Relaxed structures: Sc2InN3

Films of Sc2InN3 with (10-10) faces were cut to different thicknesses. Each has the bulk's composition, and bare surfaces. Indices refer to the conventional cell of the ordered crystal (P-3m1). On the cubic axes of the simpler crystal in which Sc and In aren't told apart, (10-10) is of the type {211}. The in-plane lattice was held at the bulk's, and all atoms relaxed.

The (10-10) surface of Sc2InN3 (P-3m1), 8.5 Å film, relaxed in PBE (Quantum ESPRESSO):
18
Lattice="3.2497 0 0 0 7.8569 0 0 0 20.5168" pbc="T T F"
N 0 5.087 6.606
Sc 0 1.129 6.808
In 1.625 3.968 7.277
N 1.625 0.074 7.438
Sc 0 6.353 8.219
N 0 2.445 8.313
N 1.625 5.287 9.35
Sc 1.625 1.251 9.423
N 0 0 10.258
In 0 3.928 10.258
Sc 1.625 6.606 11.094
N 1.625 2.57 11.167
N 0 5.412 12.203
Sc 0 1.504 12.298
N 1.625 7.783 13.078
In 1.625 3.888 13.24
Sc 0 6.728 13.709
N 0 2.769 13.911

The (10-10) surface of Sc2InN3 (P-3m1), 11.3 Å film, relaxed in PBE (Quantum ESPRESSO):
24
Lattice="3.2497 0 0 0 7.8569 0 0 0 23.3356" pbc="T T F"
N 0 5.082 6.59
Sc 0 1.108 6.805
In 1.625 3.965 7.255
N 1.625 0.067 7.452
Sc 0 6.329 8.231
N 0 2.428 8.306
N 1.625 5.294 9.329
Sc 1.625 1.237 9.414
In 0 3.909 10.231
N 0 0.002 10.302
N 1.625 2.561 11.176
Sc 1.625 6.56 11.157
Sc 0 1.297 12.178
N 0 5.296 12.159
N 1.625 7.855 13.033
In 1.625 3.948 13.105
Sc 0 6.62 13.922
N 0 2.563 14.006
N 1.625 5.429 15.03
Sc 1.625 1.528 15.104
N 0 7.79 15.884
In 0 3.892 16.08
Sc 1.625 6.749 16.531
N 1.625 2.774 16.746
